Relaxed structures: Ga3AlAs4

In Ga3AlAs4, one Ga atom in 12 (site 3 of 3) was replaced by Zn, Ge or Cd. All runs used one cell of 32 atoms, in which the atoms and the lattice relaxed.

Ga3AlAs4 (P21), relaxed in r2SCAN:
{"group": "P2_1", "cell": {"a": 6.963, "b": 6.962, "c": 6.965, "beta": 90.07}, "sites": [["Al", "2a", 0.157, 0.6564, 0.907], ["As", "2a", 0.1416, 0.358, 0.108], ["As", "2a", 0.1432, 0.1434, 0.6072], ["As", "2a", 0.3567, 0.8569, 0.1063], ["As", "2a", 0.3571, 0.6424, 0.6075], ["Ga", "2a", 0.158, 0.8426, 0.4071], ["Ga", "2a", 0.3426, 0.1579, 0.9081], ["Ga", "2a", 0.3433, 0.3424, 0.407]]}

Ga3AlAs4 (P21), relaxed in PBEsol:
{"group": "P2_1", "cell": {"a": 6.93, "b": 6.93, "c": 6.931, "beta": 90.13}, "sites": [["Al", "2a", 0.1567, 0.6558, 0.9061], ["As", "2a", 0.1399, 0.3598, 0.1105], ["As", "2a", 0.1413, 0.1415, 0.6091], ["As", "2a", 0.3585, 0.8588, 0.1081], ["As", "2a", 0.3591, 0.6407, 0.6087], ["Ga", "2a", 0.1575, 0.8431, 0.4065], ["Ga", "2a", 0.3426, 0.1579, 0.9082], ["Ga", "2a", 0.3435, 0.3424, 0.4074]]}

Ga3AlAs4 (P21), relaxed in HSE06:
{"group": "P2_1", "cell": {"a": 6.961, "b": 6.961, "c": 6.961, "beta": 90.05}, "sites": [["Al", "2a", 0.1575, 0.6568, 0.9074], ["As", "2a", 0.1402, 0.3592, 0.1093], ["As", "2a", 0.1423, 0.1424, 0.6079], ["As", "2a", 0.3575, 0.8576, 0.1072], ["As", "2a", 0.358, 0.6414, 0.6086], ["Ga", "2a", 0.1583, 0.842, 0.4077], ["Ga", "2a", 0.3419, 0.1584, 0.9086], ["Ga", "2a", 0.3429, 0.3422, 0.4076]]}

Zn substituting for Ga (site 3 of 3) in Ga3AlAs4 (P21), 1 in 12, relaxed in r2SCAN:
32
Lattice="-6.9734 -0.0016 6.9691 6.9748 -6.9667 0.003 6.9372 6.9291 -0.0377" pbc="T T T"
Al 1.092 -1.109 0.62
Ga 9.33 2.35 0.609
Ga 2.387 2.379 0.638
Al 8.048 -1.097 0.655
As 11.415 0.947 0.729
As 4.474 0.984 0.719
As 5.973 4.438 0.748
As 5.982 -2.517 0.751
As 2.486 -0.998 2.714
As 9.459 -1.013 2.701
As 0.987 2.457 2.725
As 7.925 2.468 2.695
Ga 4.559 -2.406 2.818
Ga 5.832 1.085 2.829
Zn 4.519 4.523 2.772
Ga -1.112 1.074 2.852
Ga 2.368 -5.878 4.114
Ga 1.082 -2.373 4.124
Ga 2.408 1.08 4.126
Ga 1.089 4.57 4.087
As 4.459 -4.482 4.231
As -0.999 -1.003 4.233
As 5.964 -1.012 4.223
As 4.451 2.49 4.216
As 0.978 -5.99 6.205
As 2.465 -2.501 6.22
As 0.942 0.942 6.167
As 2.474 4.432 6.177
Al -1.113 -4.604 6.32
Ga -2.377 -1.114 6.308
Ga 4.575 -1.146 6.322
Al -1.102 2.397 6.302

Zn substituting for Ga (site 3 of 3) in Ga3AlAs4 (P21), 1 in 12, relaxed in PBEsol:
32
Lattice="-6.9327 -0.0013 6.9335 6.936 -6.931 0.0046 6.8981 6.8932 -0.036" pbc="T T T"
Al 1.086 -1.103 0.619
Ga 9.272 2.331 0.602
Ga 2.373 2.366 0.634
Al 8.003 -1.088 0.659
As 11.334 0.927 0.744
As 4.437 0.964 0.728
As 5.965 -2.523 0.771
As 5.948 4.399 0.776
As 2.491 -0.976 2.688
As 9.432 -0.999 2.68
As 0.967 2.458 2.696
As 7.866 2.471 2.664
Ga 4.536 -2.392 2.809
Ga -1.108 1.071 2.839
Ga 5.798 1.08 2.817
Zn 4.494 4.5 2.762
Ga 2.355 -5.845 4.09
Ga 1.08 -2.36 4.103
Ga 2.397 1.076 4.104
Ga 1.084 4.546 4.069
As 4.418 -4.441 4.225
As -0.983 -0.989 4.222
As 5.948 -0.99 4.223
As 4.411 2.503 4.203
As 0.919 0.916 6.111
As 2.477 4.391 6.135
As 0.962 -5.974 6.155
As 2.465 -2.503 6.177
Al -1.107 -4.58 6.286
Ga -2.357 -1.112 6.282
Ga 4.554 -1.143 6.296
Al -1.092 2.39 6.268

Zn substituting for Ga (site 3 of 3) in Ga3AlAs4 (P21), 1 in 12, relaxed in HSE06:
32
Lattice="-6.9626 -0.0007 6.9597 6.9635 -6.9587 0.0015 6.9453 6.9405 -0.018" pbc="T T T"
Al 1.096 -1.116 0.612
Ga 2.378 2.373 0.634
Ga 9.323 2.356 0.615
Al 8.041 -1.086 0.659
As 4.472 0.986 0.736
As 5.989 -2.526 0.763
As 11.408 0.95 0.762
As 5.996 4.431 0.764
As 2.494 -0.981 2.7
As 9.458 -0.976 2.695
As 0.984 2.475 2.725
As 7.918 2.502 2.699
Ga 4.569 -2.388 2.83
Ga 5.834 1.107 2.843
Zn 4.538 4.545 2.794
Ga -1.106 1.078 2.859
Ga 2.357 -5.866 4.103
Ga 1.088 -2.358 4.124
Ga 2.408 1.085 4.129
Ga 1.105 4.584 4.092
As 4.444 -4.464 4.238
As -0.987 -0.997 4.238
As 5.97 -0.989 4.233
As 4.441 2.505 4.246
As 0.971 -5.989 6.192
As 2.479 -2.494 6.213
As 0.946 0.954 6.166
As 2.507 4.439 6.173
Al -1.118 -4.605 6.318
Ga -2.357 -1.106 6.308
Ga 4.587 -1.133 6.331
Al -1.095 2.404 6.297

Ge substituting for Ga (site 3 of 3) in Ga3AlAs4 (P21), 1 in 12, relaxed in r2SCAN:
32
Lattice="-6.9997 0.0036 6.9956 7.0052 -7.0115 0.0018 6.948 6.9543 -0.048" pbc="T T T"
Al 1.165 -1.069 0.629
Al 8.06 -1.108 0.641
Ga 9.345 2.338 0.595
As 11.445 0.943 0.702
As 4.497 0.989 0.706
Ga 2.416 2.417 0.664
As 6.05 4.484 0.66
As 5.99 -2.511 0.751
As 2.498 -1.021 2.746
As 9.417 -0.964 2.744
As 0.992 2.459 2.746
As 7.942 2.457 2.693
Ge 4.447 4.454 2.694
Ga 4.591 -2.412 2.841
Ga -1.14 1.08 2.84
Ga 5.865 1.053 2.816
Ga 1.078 -2.407 4.119
Ga 2.389 1.062 4.141
Ga 1.063 4.574 4.112
Ga 2.382 -5.842 4.184
As 4.498 -4.507 4.235
As -1.083 -1.084 4.162
As 5.983 -1.029 4.233
As 4.498 2.406 4.279
As 2.458 -2.504 6.247
As 0.939 0.941 6.191
As 2.456 4.443 6.195
As 1.016 -5.988 6.274
Ga -2.405 -1.134 6.322
Ga 4.572 -1.146 6.318
Al -1.106 2.388 6.306
Al -1.062 -4.618 6.407

Ge substituting for Ga (site 3 of 3) in Ga3AlAs4 (P21), 1 in 12, relaxed in PBEsol:
32
Lattice="-6.9584 0.0036 6.958 6.9675 -6.9732 0.0054 6.9163 6.922 -0.0384" pbc="T T T"
Al 1.165 -1.066 0.631
Al 8.023 -1.099 0.649
Ga 9.292 2.323 0.593
As 11.367 0.925 0.723
As 4.457 0.967 0.721
Ga 2.397 2.397 0.655
As 6.029 4.446 0.697
As 5.973 -2.509 0.774
As 2.505 -1.001 2.729
As 9.404 -0.942 2.723
As 0.972 2.463 2.714
As 7.887 2.466 2.665
Ge 4.44 4.444 2.703
Ga 4.578 -2.387 2.843
Ga -1.132 1.078 2.826
Ga 5.837 1.051 2.808
Ga 1.076 -2.394 4.106
Ga 2.377 1.064 4.117
Ga 1.068 4.555 4.092
Ga 2.371 -5.801 4.156
As 4.464 -4.462 4.23
As -1.053 -1.055 4.165
As 5.981 -0.997 4.24
As 4.46 2.42 4.272
As 0.92 0.918 6.14
As 0.997 -5.977 6.22
As 2.465 -2.507 6.205
As 2.466 4.401 6.154
Ga -2.386 -1.129 6.297
Ga 4.559 -1.141 6.297
Al -1.098 2.378 6.28
Al -1.057 -4.591 6.376

Ge substituting for Ga (site 3 of 3) in Ga3AlAs4 (P21), 1 in 12, relaxed in HSE06:
32
Lattice="-6.9963 0.003 6.9963 7.0014 -7.0047 0.0021 6.9444 6.9478 -0.0488" pbc="T T T"
Al 1.168 -1.069 0.626
Al 8.065 -1.112 0.64
Ga 9.331 2.332 0.587
As 11.429 0.935 0.707
As 4.49 0.983 0.709
Ga 2.41 2.411 0.658
As 6.049 4.476 0.671
As 6 -2.519 0.763
As 2.506 -1.011 2.738
As 9.426 -0.963 2.739
As 0.982 2.464 2.737
As 7.931 2.46 2.683
Ge 4.447 4.448 2.697
Ga 4.595 -2.405 2.846
Ga -1.145 1.079 2.846
Ga 5.856 1.059 2.818
Ga 1.079 -2.4 4.113
Ga 2.384 1.067 4.137
Ga 1.064 4.571 4.111
Ga 2.377 -5.833 4.182
As 4.49 -4.494 4.244
As -1.08 -1.082 4.166
As 5.99 -1.016 4.24
As 4.488 2.42 4.289
As 2.462 -2.51 6.238
As 0.927 0.927 6.181
As 2.459 4.433 6.191
As 1.007 -5.992 6.264
Ga -2.395 -1.141 6.327
Ga 4.573 -1.147 6.318
Al -1.107 2.385 6.31
Al -1.065 -4.619 6.415

Cd substituting for Ga (site 3 of 3) in Ga3AlAs4 (P21), 1 in 12, relaxed in r2SCAN:
32
Lattice="-7.0165 -0.0028 7.0094 7.0167 -7.0099 0.0029 6.9608 6.9541 -0.0583" pbc="T T T"
Al 1.153 -1.11 0.589
Al 8.055 -1.111 0.635
Ga 9.367 2.345 0.591
Ga 2.402 2.395 0.641
As 6.072 4.459 0.62
As 6 -2.545 0.75
As 11.458 0.913 0.738
As 4.504 0.995 0.709
As 2.495 -1.022 2.72
As 9.389 -0.958 2.71
As 0.999 2.46 2.745
As 7.93 2.49 2.683
Cd 4.488 4.49 2.723
Ga 4.582 -2.424 2.831
Ga 5.857 1.062 2.832
Ga -1.124 1.084 2.871
Ga 2.348 -5.861 4.143
Ga 1.091 -2.387 4.144
Ga 2.398 1.046 4.142
Ga 1.067 4.587 4.1
As 4.472 -4.514 4.238
As 5.985 -1.032 4.233
As -0.931 -0.936 4.33
As 4.471 2.378 4.298
As 0.927 0.927 6.182
As 2.496 4.432 6.17
As 0.995 -6.016 6.252
As 2.465 -2.513 6.262
Ga 4.589 -1.164 6.33
Ga -2.39 -1.127 6.347
Al -1.118 2.385 6.296
Al -1.116 -4.667 6.409

Cd substituting for Ga (site 3 of 3) in Ga3AlAs4 (P21), 1 in 12, relaxed in PBEsol:
32
Lattice="-6.9792 -0.003 6.971 6.9811 -6.9727 0.0049 6.9252 6.9169 -0.0569" pbc="T T T"
Al 1.158 -1.108 0.581
Al 8.013 -1.105 0.637
Ga 9.312 2.325 0.582
Ga 2.39 2.382 0.637
As 6.053 4.421 0.648
As 4.466 0.974 0.717
As 5.985 -2.55 0.771
As 11.373 0.888 0.755
As 7.869 2.494 2.643
As 2.501 -1.001 2.693
As 9.369 -0.944 2.689
As 0.976 2.46 2.712
Cd 4.478 4.48 2.725
Ga 4.564 -2.405 2.826
Ga 5.827 1.055 2.817
Ga -1.122 1.081 2.855
Ga 2.33 -5.82 4.113
Ga 1.089 -2.376 4.119
Ga 2.386 1.044 4.113
Ga 1.063 4.56 4.079
As 4.43 -4.472 4.23
As 5.977 -1.006 4.236
As -0.905 -0.911 4.33
As 4.436 2.39 4.281
As 0.903 0.9 6.121
As 2.503 4.381 6.118
As 0.978 -5.999 6.2
As 2.466 -2.516 6.216
Ga 4.568 -1.163 6.303
Ga -2.375 -1.128 6.32
Al -1.112 2.374 6.259
Al -1.114 -4.649 6.381
